Cubic K2NaUF6 from first principles

This crystal was modelled from Cs2NaUCl6 (Fm-3m) by replacing Cs by K, then replacing Cl by F.

Method
PBEsol: plane-wave DFT (our DFT code), gave the structure
SevenNet-0: machine-learned potential, relaxed for itself

Computing times, on virtual CPUs of a shared AMD EPYC server
Method | k-points | One run
PBEsol (our DFT code) | 5×5×5 | 27 s on 1 CPU
r2SCAN (VASP) | 5×5×5 | not given
HSE06 (our DFT code) | 5×5×5 | 2.7 min on 12 CPUs
SevenNet-0 | n/a | under 1 s on 1 CPU
One run is the wall time to compute the 10-atom cell from scratch, at fixed geometry with those k-points, plus any analysis of its bands, orbitals and charges, which differs between methods.

A machine-learned potential finds that this structure, once disturbed, distorts and gains at least 34 meV per atom. PBEsol often misses the gap of magnetic compounds like this one. In compounds of U, Np and Pu the orbital moment opposes the spin and is usually the larger, so a spin moment doesn't compare with a measured moment. A false metallic state tends to favour parallel spins. Real UO2, for one, is an antiferromagnet, and NpO2 and PuO2 have no ordered moment. Spin-orbit coupling is strong in a 5f shell, and a method leaves it out unless its name or settings say otherwise. PBEsol: Without a Hubbard U, the 5f levels lie too near the Fermi level, and PBEsol's volumes for magnetic 5f compounds are typically 4 to 5% below the measured ones. The spins were started parallel, and another order may lie lower.

Structure
{"space_group": "Fm-3m (No. 225)", "abc_angstrom": [9.018, 9.018, 9.018], "angles": [90, 90, 90], "sites": [["Na", "4b", 0, 0, 0.5], ["F", "24e", 0, 0, 0.2488], ["K", "8c", 0.25, 0.25, 0.25], ["U", "4a", 0, 0, 0]]}

Properties
Property | PBEsol | SevenNet-0
Formation energy (eV/atom) | −2.874 | −2.974
Spin moment per atom (μB) | 0.28 | n/a
Volume per atom (Å³) | 18.33 | 19.24

Stability
At 0 K, SevenNet-0 finds it unstable, with imaginary vibration at the zone centre (down to 93i cm⁻¹).